Relaxed structures: CrPtSe4

In CrPtSe4, one Se atom in 16 (next to 3 Cr) was replaced by Br or Sb. All runs used one cell of 24 atoms, in which the atoms and the lattice relaxed.

Br substituting for Se (next to 3 Cr) in CrPtSe4 (P-3m1), 1 in 16, spin-polarized, relaxed in rev-vdW-DF2 (VASP):
{"group": "P3m1", "cell": {"a": 7.389, "c": 10.56}, "sites": [["Br", "1a", 0, 0, 0.3689], ["Cr", "1b", "1/3", "2/3", 0.4992], ["Cr", "3d", 0.3407, 0.1703, 0.505], ["Pt", "1b", "1/3", "2/3", 0.9978], ["Pt", "3d", 0.3334, 0.1667, 0.9983], ["Se", "1a", 0, 0, 0.8709], ["Se", "1c", "2/3", "1/3", 0.1263], ["Se", "1c", "2/3", "1/3", 0.6304], ["Se", "3d", 0.0003, 0.5002, 0.8713], ["Se", "3d", 0.1668, 0.3337, 0.6289], ["Se", "3d", 0.1675, 0.3351, 0.1245], ["Se", "3d", 0.5004, 0.0008, 0.3741]]}

Sb substituting for Se (next to 3 Cr) in CrPtSe4 (P-3m1), 1 in 16, spin-polarized, relaxed in rev-vdW-DF2 (VASP):
{"group": "P3m1", "cell": {"a": 7.365, "c": 10.653}, "sites": [["Cr", "1b", "1/3", "2/3", 0.4928], ["Cr", "3d", 0.3732, 0.1866, 0.5059], ["Pt", "1b", "1/3", "2/3", 0.0072], ["Pt", "3d", 0.3327, 0.1663, 0.9994], ["Sb", "1a", 0, 0, 0.3751], ["Se", "1a", 0, 0, 0.8709], ["Se", "1c", "2/3", "1/3", 0.1259], ["Se", "1c", "2/3", "1/3", 0.6516], ["Se", "3d", 0.0059, 0.5029, 0.8759], ["Se", "3d", 0.1627, 0.3253, 0.1286], ["Se", "3d", 0.1632, 0.3264, 0.6147], ["Se", "3d", 0.5015, 0.0031, 0.3676]]}
